Crystal record: Sn2Zn3Se2Te3 (Imm2)

This crystal was modelled from Sn2Ge3Se2Te3 (Imm2; itself made from GeTe by substitution) by replacing Ge by Zn.

How was it computed?
We optimised the atoms and lattice with plane-wave PBEsol, keeping the symmetry. For comparison we relaxed it with the machine-learned potential PET-OMAD-S and r2SCAN.

Computing times, on virtual CPUs of a shared AMD EPYC server
Method | k-points | One run
PBEsol | 8×8×8 | 2.9 min on 1 CPU
r2SCAN | 8×8×8 | 76 s on 2 CPUs
HSE06 | 5×5×5 | 84 s on 6 CPUs
HSEsol | 5×5×5 | 67 s on 6 CPUs
PET-OMAD-S | n/a | under 1 s on 1 CPU
One run is the wall time to compute the 10-atom cell from scratch, at fixed geometry with those k-points, plus any analysis of its bands, orbitals and charges, which differs between methods.

A machine-learned potential finds that this structure, once disturbed, distorts and gains at least 54 meV per atom. The density of states is a broadened average over interpolated bands, and can be 20% or more from the value at the Fermi level itself.

What does the calculation predict?
Property | PBEsol | PET-OMAD-S | r2SCAN
Formation energy (eV/atom) | −0.248 | −0.262 | −0.281
Volume per atom (Å³) | 24.06 | 23.95 | 24.93
Density of states at E_F (states/eV per atom) | 0.25 | n/a | 0.21

It has no band gap in PBEsol.

What is known of its stability?
At 0 K, PET-OMAD-S finds it unstable, with imaginary vibration at the zone centre (down to 82i cm⁻¹).

Where are the atoms?
The crystal is orthorhombic (Imm2). Its primitive cell in extended XYZ format, in Å:
10
Lattice="0 0 -4.0486 0 5.8407 0 10.1737 -2.9204 2.0243" pbc="T T T"
Zn 2.039 2.92 -2.024
Zn 4.334 0 0
Zn 8.065 0 0
Se 3.829 2.92 0
Se 6.049 0 -2.024
Sn 0.132 0 0
Sn 5.814 2.92 -2.024
Te 10.161 0 -2.024
Te 2.369 0 -2.024
Te 8.076 2.92 0